Relaxed structures: SnSiO4

One point defect at a time was put into SnSiO4: Sn vacancy; Si-on-Sn antisite. The perfect cell has 24 atoms. Its lattice was held, and the atoms relaxed.

A neutral Si-on-Sn antisite in SnSiO4 (C2221), 24-atom cell, relaxed in PBEsol (VASP):
{"group": "C2", "cell": {"a": 16.595, "b": 7.238, "c": 7.208, "beta": 115.74}, "sites": [["O", "4c", 0.0298, 0.6996, 0.7023], ["O", "4c", 0.0412, 0.2184, 0.2325], ["O", "4c", 0.0878, 0.4453, 0.5366], ["O", "4c", 0.1045, 0.9159, 0.0275], ["O", "4c", 0.1369, 0.5518, 0.0649], ["O", "4c", 0.1436, 0.096, 0.6157], ["O", "4c", 0.2114, 0.7569, 0.8852], ["O", "4c", 0.2183, 0.3117, 0.4469], ["Si", "2b", 0, 0.5672, 0.5], ["Si", "4c", 0.1202, 0.7323, 0.9163], ["Si", "4c", 0.1229, 0.2674, 0.4533], ["Sn", "2a", 0, 0.054, 0], ["Sn", "4c", 0.2499, 0.9439, 0.7471]]}
